Computed properties of Pd5NiTe6 (P-3m1)

This crystal was modelled from Cr5NiTe6 (P-3m1; itself made from CrTe by substitution) by replacing Cr by Pd.

Method
Structure relaxed by PBE in the program GPAW. Relaxed separately: the machine-learned potential PET-OMat-S and LDA (VASP).

Computing times, on virtual CPUs of a shared server
Method | k-points | One run
PBE (GPAW) | 9×9×2 | 2.9 min on 8 CPUs
LDA (VASP) | 9×9×2 | not given
r2SCAN (VASP) | 9×9×2 | not given
PET-OMat-S | n/a | under 1 s on 1 CPU
One run is the wall time to compute the 12-atom cell from scratch, at fixed geometry with those k-points, plus any analysis of its bands, orbitals and charges, which differs between methods.

The density of states is a broadened average over interpolated bands, and can be 20% or more from the value at the Fermi level itself. The properties listed below are for a state with no moment on Ni.

Structure
The crystal is trigonal (P-3m1). Its primitive cell in extended XYZ format, in Å:
12
Lattice="4.1764 0 0 -2.0882 3.6169 0 0 0 16.9957" pbc="T T T"
Pd 0 0 0
Pd 0 0 2.89
Pd 0 0 5.78
Pd 0 0 11.216
Pd 0 0 14.106
Ni 0 0 8.498
Te 2.088 1.206 1.439
Te 0 2.411 4.323
Te 2.088 1.206 7.246
Te 0 2.411 9.749
Te 2.088 1.206 12.673
Te 0 2.411 15.556

Properties
Property | Method and value
Formation energy (eV/atom) | PBE gives −0.321, PET-OMat-S gives −0.335, LDA gives −0.353
Volume per atom (Å³) | PBE gives 21.39, PET-OMat-S gives 21.44, LDA gives 20.08
Bulk modulus (GPa) | PET-OMat-S gives 90
Density of states within 0.4 eV of E_F (states/eV per atom) | PBE gives 0.58, LDA gives 0.53

It has no band gap in PBE, and the states at the Fermi level are mainly Pd d and Te p.

Stability
At 0 K, PET-OMat-S finds no imaginary vibration in a supercell of 48 atoms.